Crystal record: HfTaZr (I4mm)

HfTaZr was modelled from HfTaNb (P3m1) by replacing Nb by Zr, then relaxing it anew from a structure of space group I4mm.

How was it computed?
Structure relaxed by PBEsol in the program VASP. Relaxed separately: r2SCAN (VASP).

Computing times, on virtual CPUs of a shared Intel Xeon server
Method | k-points | One run
PBEsol (VASP) | 12×12×12 | 49 s on 1 CPU
r2SCAN (VASP) | 12×12×12 | 2.6 min on 1 CPU
RPA@r2SCAN (VASP) | n/a | 45 min on 16 CPUs
One run is the wall time to compute the 3-atom cell from scratch, at fixed geometry with those k-points, plus any analysis of its bands, orbitals and charges, which differs between methods. The RPA's time for a cell covers about twenty starts of its program, on the primitive cell and several k-meshes, which count as one run.

A machine-learned potential finds that this structure, once disturbed, distorts and gains at least 14 meV per atom. The Fermi velocity is from interpolated bands, which at times puts it 10 to 20% too low. The density of states is a broadened average over interpolated bands, and can be 20% or more from the value at the Fermi level itself.

Where are the atoms?
The crystal is tetragonal (I4mm). Its primitive cell in POSCAR format:
HfTaZr
1.0
0 -3.4119 0
-3.4119 0 0
1.7059 -1.7059 -5.2073
Zr Hf Ta
1 1 1
Direct
0.6754 0.3246 0.6492
0.9881 0.0119 0.0239
0.3323 0.6677 0.3353

What is known of its stability?
In PBEsol another structure, of space group P3m1, lies 17 meV/atom lower. The RPA's numerical error is about 5 meV per atom in a crystal with a clear gap and 15 in one without, or at times three times that, so it doesn't resolve smaller differences. Between two structures, the frozen 4f shell of Hf or Ta can add up to 5 meV per atom for each 1% by which their volumes differ. In RPA@r2SCAN (VASP), at the PBEsol geometry and so with some strain energy, this crystal's formation energy from the elements is 0.179 eV/atom, and another structure, of space group P3m1, lies 26 meV/atom lower.

What does the calculation predict?
Property | Method and value
Formation energy (eV/atom) | PBEsol gives 0.139, r2SCAN gives 0.180
Volume per atom (Å³) | PBEsol gives 20.21, r2SCAN gives 20.96
Density of states at E_F (states/eV per atom) | PBEsol gives 1.60, r2SCAN gives 1.64
Mean Fermi velocity (10⁵ m/s) | PBEsol gives 3.5, r2SCAN gives 3.4

It has no band gap in PBEsol, and the states at the Fermi level are mainly Ta d, Zr d and Hf d. The machine-learned potential PET-MAD-S 1.6 has no result, as it relaxes the crystal to another structure.